Relaxed structures: BaSrPdAg

Biaxial strain was applied to BaSrPdAg in the (001) plane. Positive strain is tensile. Indices refer to the conventional cell of the ordered crystal (Amm2). The atoms and the rest of the lattice relaxed, so that the only stress is the imposed one.

BaSrPdAg (Amm2), relaxed in LDA (GPAW):
{"group": "Amm2", "cell": {"a": 4.621, "b": 4.319, "c": 11.433}, "sites": [["Ag", "2b", 0.5, 0, 0.5787], ["Ba", "2a", 0, 0, 0.9986], ["Pd", "2a", 0, 0, 0.7146], ["Sr", "2b", 0.5, 0, 0.2797]]}

BaSrPdAg (Amm2), relaxed in MS1 (VASP):
{"group": "Amm2", "cell": {"a": 4.803, "b": 4.477, "c": 11.823}, "sites": [["Ag", "2b", 0.5, 0, 0.5809], ["Ba", "2a", 0, 0, 0.0015], ["Pd", "2a", 0, 0, 0.7098], ["Sr", "2b", 0.5, 0, 0.2793]]}

BaSrPdAg (Amm2), relaxed in r2SCAN+SOC (our DFT code):
{"group": "Amm2", "cell": {"a": 4.772, "b": 4.44, "c": 11.81}, "sites": [["Ag", "2b", 0.5, 0, 0.5787], ["Ba", "2a", 0, 0, 0.0004], ["Pd", "2a", 0, 0, 0.7136], ["Sr", "2b", 0.5, 0, 0.2787]]}

BaSrPdAg (Amm2), relaxed in HSE06 (our DFT code):
{"group": "Amm2", "cell": {"a": 4.864, "b": 4.427, "c": 11.957}, "sites": [["Ag", "2b", 0.5, 0, 0.5784], ["Ba", "2a", 0, 0, 0.0018], ["Pd", "2a", 0, 0, 0.7129], ["Sr", "2b", 0.5, 0, 0.2783]]}

BaSrPdAg (Amm2), relaxed in vdW-DF-cx (SIESTA):
{"group": "Amm2", "cell": {"a": 4.706, "b": 4.37, "c": 11.648}, "sites": [["Ag", "2b", 0.5, 0, 0.5773], ["Ba", "2a", 0, 0, 0.9984], ["Pd", "2a", 0, 0, 0.7151], ["Sr", "2b", 0.5, 0, 0.2807]]}

BaSrPdAg (Amm2), -2% biaxial strain in the (001) plane, relaxed in r2SCAN (our DFT code):
{"group": "Amm2", "cell": {"a": 4.677, "b": 4.351, "c": 12.064}, "sites": [["Ag", "2b", 0.5, 0, 0.5785], ["Ba", "2a", 0, 0, 0.9997], ["Pd", "2a", 0, 0, 0.7154], ["Sr", "2b", 0.5, 0, 0.278]]}

BaSrPdAg (Amm2), -2% biaxial strain in the (001) plane, relaxed in PBEsol (our DFT code):
{"group": "Amm2", "cell": {"a": 4.623, "b": 4.27, "c": 11.812}, "sites": [["Ag", "2b", 0.5, 0, 0.5779], ["Ba", "2a", 0, 0, 0.9993], ["Pd", "2a", 0, 0, 0.7152], ["Sr", "2b", 0.5, 0, 0.2792]]}

BaSrPdAg (Amm2), -2% biaxial strain in the (001) plane, relaxed in MS1 (VASP):
{"group": "Amm2", "cell": {"a": 4.708, "b": 4.387, "c": 12.074}, "sites": [["Ag", "2b", 0.5, 0, 0.5805], ["Ba", "2a", 0, 0, 0.001], ["Pd", "2a", 0, 0, 0.7114], ["Sr", "2b", 0.5, 0, 0.2786]]}

BaSrPdAg (Amm2), -2% biaxial strain in the (001) plane, relaxed in r2SCAN+SOC (our DFT code):
{"group": "Amm2", "cell": {"a": 4.676, "b": 4.351, "c": 12.058}, "sites": [["Ag", "2b", 0.5, 0, 0.5786], ["Ba", "2a", 0, 0, 0.9997], ["Pd", "2a", 0, 0, 0.7152], ["Sr", "2b", 0.5, 0, 0.278]]}

BaSrPdAg (Amm2), -2% biaxial strain in the (001) plane, relaxed in HSE06 (our DFT code):
{"group": "Amm2", "cell": {"a": 4.768, "b": 4.337, "c": 12.182}, "sites": [["Ag", "2b", 0.5, 0, 0.5783], ["Ba", "2a", 0, 0, 0.0009], ["Pd", "2a", 0, 0, 0.7146], ["Sr", "2b", 0.5, 0, 0.2777]]}

BaSrPdAg (Amm2), -2% biaxial strain in the (001) plane, relaxed in vdW-DF-cx (SIESTA):
{"group": "Amm2", "cell": {"a": 4.615, "b": 4.281, "c": 11.871}, "sites": [["Ag", "2b", 0.5, 0, 0.5775], ["Ba", "2a", 0, 0, 0.9974], ["Pd", "2a", 0, 0, 0.7162], ["Sr", "2b", 0.5, 0, 0.2804]]}

BaSrPdAg (Amm2), -1% biaxial strain in the (001) plane, relaxed in r2SCAN (our DFT code):
{"group": "Amm2", "cell": {"a": 4.725, "b": 4.395, "c": 11.936}, "sites": [["Ag", "2b", 0.5, 0, 0.5784], ["Ba", "2a", 0, 0, 0.0001], ["Pd", "2a", 0, 0, 0.7146], ["Sr", "2b", 0.5, 0, 0.2783]]}

BaSrPdAg (Amm2), -1% biaxial strain in the (001) plane, relaxed in PBEsol (our DFT code):
{"group": "Amm2", "cell": {"a": 4.67, "b": 4.313, "c": 11.691}, "sites": [["Ag", "2b", 0.5, 0, 0.5779], ["Ba", "2a", 0, 0, 0.9998], ["Pd", "2a", 0, 0, 0.7144], ["Sr", "2b", 0.5, 0, 0.2794]]}

BaSrPdAg (Amm2), -1% biaxial strain in the (001) plane, relaxed in MS1 (VASP):
{"group": "Amm2", "cell": {"a": 4.756, "b": 4.432, "c": 11.944}, "sites": [["Ag", "2b", 0.5, 0, 0.5806], ["Ba", "2a", 0, 0, 0.0013], ["Pd", "2a", 0, 0, 0.7106], ["Sr", "2b", 0.5, 0, 0.279]]}

BaSrPdAg (Amm2), -1% biaxial strain in the (001) plane, relaxed in r2SCAN+SOC (our DFT code):
{"group": "Amm2", "cell": {"a": 4.724, "b": 4.396, "c": 11.931}, "sites": [["Ag", "2b", 0.5, 0, 0.5786], ["Ba", "2a", 0, 0, 0.0001], ["Pd", "2a", 0, 0, 0.7145], ["Sr", "2b", 0.5, 0, 0.2784]]}

BaSrPdAg (Amm2), -1% biaxial strain in the (001) plane, relaxed in HSE06 (our DFT code):
{"group": "Amm2", "cell": {"a": 4.816, "b": 4.381, "c": 12.068}, "sites": [["Ag", "2b", 0.5, 0, 0.5783], ["Ba", "2a", 0, 0, 0.0014], ["Pd", "2a", 0, 0, 0.7138], ["Sr", "2b", 0.5, 0, 0.2781]]}

BaSrPdAg (Amm2), -1% biaxial strain in the (001) plane, relaxed in vdW-DF-cx (SIESTA):
{"group": "Amm2", "cell": {"a": 4.662, "b": 4.325, "c": 11.758}, "sites": [["Ag", "2b", 0.5, 0, 0.5773], ["Ba", "2a", 0, 0, 0.998], ["Pd", "2a", 0, 0, 0.7156], ["Sr", "2b", 0.5, 0, 0.2806]]}

BaSrPdAg (Amm2), +1% biaxial strain in the (001) plane, relaxed in r2SCAN (our DFT code):
{"group": "Amm2", "cell": {"a": 4.82, "b": 4.484, "c": 11.701}, "sites": [["Ag", "2b", 0.5, 0, 0.579], ["Ba", "2a", 0, 0, 0.0007], ["Pd", "2a", 0, 0, 0.7129], ["Sr", "2b", 0.5, 0, 0.2789]]}

BaSrPdAg (Amm2), +1% biaxial strain in the (001) plane, relaxed in PBEsol (our DFT code):
{"group": "Amm2", "cell": {"a": 4.765, "b": 4.401, "c": 11.467}, "sites": [["Ag", "2b", 0.5, 0, 0.5787], ["Ba", "2a", 0, 0, 0.0004], ["Pd", "2a", 0, 0, 0.7126], ["Sr", "2b", 0.5, 0, 0.2799]]}

BaSrPdAg (Amm2), +1% biaxial strain in the (001) plane, relaxed in MS1 (VASP):
{"group": "Amm2", "cell": {"a": 4.852, "b": 4.521, "c": 11.706}, "sites": [["Ag", "2b", 0.5, 0, 0.5813], ["Ba", "2a", 0, 0, 0.0016], ["Pd", "2a", 0, 0, 0.7089], ["Sr", "2b", 0.5, 0, 0.2797]]}

BaSrPdAg (Amm2), +1% biaxial strain in the (001) plane, relaxed in r2SCAN+SOC (our DFT code):
{"group": "Amm2", "cell": {"a": 4.819, "b": 4.484, "c": 11.694}, "sites": [["Ag", "2b", 0.5, 0, 0.5791], ["Ba", "2a", 0, 0, 0.0007], ["Pd", "2a", 0, 0, 0.7127], ["Sr", "2b", 0.5, 0, 0.279]]}

BaSrPdAg (Amm2), +1% biaxial strain in the (001) plane, relaxed in HSE06 (our DFT code):
{"group": "Amm2", "cell": {"a": 4.914, "b": 4.47, "c": 11.85}, "sites": [["Ag", "2b", 0.5, 0, 0.5787], ["Ba", "2a", 0, 0, 0.0021], ["Pd", "2a", 0, 0, 0.712], ["Sr", "2b", 0.5, 0, 0.2787]]}

BaSrPdAg (Amm2), +1% biaxial strain in the (001) plane, relaxed in vdW-DF-cx (SIESTA):
{"group": "Amm2", "cell": {"a": 4.756, "b": 4.412, "c": 11.548}, "sites": [["Ag", "2b", 0.5, 0, 0.5775], ["Ba", "2a", 0, 0, 0.9988], ["Pd", "2a", 0, 0, 0.7143], ["Sr", "2b", 0.5, 0, 0.2808]]}

BaSrPdAg (Amm2), +2% biaxial strain in the (001) plane, relaxed in r2SCAN (our DFT code):
{"group": "Amm2", "cell": {"a": 4.868, "b": 4.529, "c": 11.588}, "sites": [["Ag", "2b", 0.5, 0, 0.5796], ["Ba", "2a", 0, 0, 0.0009], ["Pd", "2a", 0, 0, 0.7118], ["Sr", "2b", 0.5, 0, 0.2792]]}

BaSrPdAg (Amm2), +2% biaxial strain in the (001) plane, relaxed in PBEsol (our DFT code):
{"group": "Amm2", "cell": {"a": 4.812, "b": 4.444, "c": 11.36}, "sites": [["Ag", "2b", 0.5, 0, 0.5793], ["Ba", "2a", 0, 0, 0.0006], ["Pd", "2a", 0, 0, 0.7115], ["Sr", "2b", 0.5, 0, 0.2802]]}

BaSrPdAg (Amm2), +2% biaxial strain in the (001) plane, relaxed in LDA (GPAW):
{"group": "Amm2", "cell": {"a": 4.713, "b": 4.406, "c": 11.212}, "sites": [["Ag", "2b", 0.5, 0, 0.5797], ["Ba", "2a", 0, 0, 0.9992], ["Pd", "2a", 0, 0, 0.7124], ["Sr", "2b", 0.5, 0, 0.2802]]}

BaSrPdAg (Amm2), +2% biaxial strain in the (001) plane, relaxed in MS1 (VASP):
{"group": "Amm2", "cell": {"a": 4.9, "b": 4.566, "c": 11.589}, "sites": [["Ag", "2b", 0.5, 0, 0.582], ["Ba", "2a", 0, 0, 0.0016], ["Pd", "2a", 0, 0, 0.7079], ["Sr", "2b", 0.5, 0, 0.28]]}

BaSrPdAg (Amm2), +2% biaxial strain in the (001) plane, relaxed in r2SCAN+SOC (our DFT code):
{"group": "Amm2", "cell": {"a": 4.867, "b": 4.529, "c": 11.581}, "sites": [["Ag", "2b", 0.5, 0, 0.5797], ["Ba", "2a", 0, 0, 0.0008], ["Pd", "2a", 0, 0, 0.7117], ["Sr", "2b", 0.5, 0, 0.2793]]}

BaSrPdAg (Amm2), +2% biaxial strain in the (001) plane, relaxed in HSE06 (our DFT code):
{"group": "Amm2", "cell": {"a": 4.962, "b": 4.514, "c": 11.743}, "sites": [["Ag", "2b", 0.5, 0, 0.5792], ["Ba", "2a", 0, 0, 0.0023], ["Pd", "2a", 0, 0, 0.711], ["Sr", "2b", 0.5, 0, 0.279]]}

BaSrPdAg (Amm2), +2% biaxial strain in the (001) plane, relaxed in vdW-DF-cx (SIESTA):
{"group": "Amm2", "cell": {"a": 4.803, "b": 4.456, "c": 11.447}, "sites": [["Ag", "2b", 0.5, 0, 0.5779], ["Ba", "2a", 0, 0, 0.9992], ["Pd", "2a", 0, 0, 0.7134], ["Sr", "2b", 0.5, 0, 0.281]]}

BaSrPdAg (Amm2), +2% biaxial strain in the (001) plane, other dimensions held, relaxed in r2SCAN (our DFT code):
{"group": "Amm2", "cell": {"a": 4.868, "b": 4.529, "c": 11.817}, "sites": [["Ag", "2b", 0.5, 0, 0.5801], ["Ba", "2a", 0, 0, 0.0019], ["Pd", "2a", 0, 0, 0.7111], ["Sr", "2b", 0.5, 0, 0.2783]]}

BaSrPdAg (Amm2), +2% biaxial strain in the (001) plane, other dimensions held, relaxed in PBEsol (our DFT code):
{"group": "Amm2", "cell": {"a": 4.812, "b": 4.444, "c": 11.577}, "sites": [["Ag", "2b", 0.5, 0, 0.58], ["Ba", "2a", 0, 0, 0.0015], ["Pd", "2a", 0, 0, 0.7107], ["Sr", "2b", 0.5, 0, 0.2793]]}

BaSrPdAg (Amm2), +2% biaxial strain in the (001) plane, other dimensions held, relaxed in MS1 (VASP):
{"group": "Amm2", "cell": {"a": 4.9, "b": 4.566, "c": 11.824}, "sites": [["Ag", "2b", 0.5, 0, 0.5827], ["Ba", "2a", 0, 0, 0.0029], ["Pd", "2a", 0, 0, 0.7069], ["Sr", "2b", 0.5, 0, 0.279]]}

BaSrPdAg (Amm2), +2% biaxial strain in the (001) plane, other dimensions held, relaxed in r2SCAN+SOC (our DFT code):
{"group": "Amm2", "cell": {"a": 4.867, "b": 4.529, "c": 11.811}, "sites": [["Ag", "2b", 0.5, 0, 0.5803], ["Ba", "2a", 0, 0, 0.0019], ["Pd", "2a", 0, 0, 0.7109], ["Sr", "2b", 0.5, 0, 0.2784]]}

BaSrPdAg (Amm2), +2% biaxial strain in the (001) plane, other dimensions held, relaxed in HSE06 (our DFT code):
{"group": "Amm2", "cell": {"a": 4.962, "b": 4.514, "c": 11.961}, "sites": [["Ag", "2b", 0.5, 0, 0.5798], ["Ba", "2a", 0, 0, 0.0035], ["Pd", "2a", 0, 0, 0.71], ["Sr", "2b", 0.5, 0, 0.2783]]}

BaSrPdAg (Amm2), +2% biaxial strain in the (001) plane, other dimensions held, relaxed in vdW-DF-cx (SIESTA):
{"group": "Amm2", "cell": {"a": 4.803, "b": 4.456, "c": 11.644}, "sites": [["Ag", "2b", 0.5, 0, 0.5783], ["Ba", "2a", 0, 0, 0.9997], ["Pd", "2a", 0, 0, 0.7131], ["Sr", "2b", 0.5, 0, 0.2804]]}
